Relaxed structures: LuSi2NbO8

In LuSi2NbO8, every Lu atom was replaced by Al, Sc or Y. Each began in the structure of LuSi2NbO8, and the atoms and the lattice relaxed within its symmetry.

AlSi2NbO8 (I-4m2), relaxed in PBEsol (VASP):
{"group": "I-4m2", "cell": {"a": 6.249, "c": 5.973}, "sites": [["Al", "2a", 0, 0, 0], ["Nb", "2d", 0, 0.5, 0.75], ["O", "8i", 0, 0.1929, 0.68], ["O", "8i", 0, 0.3057, 0.0637], ["Si", "2b", 0, 0, 0.5], ["Si", "2c", 0, 0.5, 0.25]]}

YSi2NbO8 (I-4m2), relaxed in PBEsol (VASP):
{"group": "I-4m2", "cell": {"a": 6.669, "c": 5.943}, "sites": [["Nb", "2d", 0, 0.5, 0.75], ["O", "8i", 0, 0.195, 0.6697], ["O", "8i", 0, 0.3258, 0.0579], ["Si", "2b", 0, 0, 0.5], ["Si", "2c", 0, 0.5, 0.25], ["Y", "2a", 0, 0, 0]]}

ScSi2NbO8 (I-4m2), held on the lattice of LuSi2NbO8, relaxed in PBEsol (VASP):
{"group": "I-4m2", "cell": {"a": 6.592, "c": 5.926}, "sites": [["Nb", "2d", 0, 0.5, 0.75], ["O", "8i", 0, 0.1919, 0.6774], ["O", "8i", 0, 0.32, 0.0589], ["Sc", "2a", 0, 0, 0], ["Si", "2b", 0, 0, 0.5], ["Si", "2c", 0, 0.5, 0.25]]}
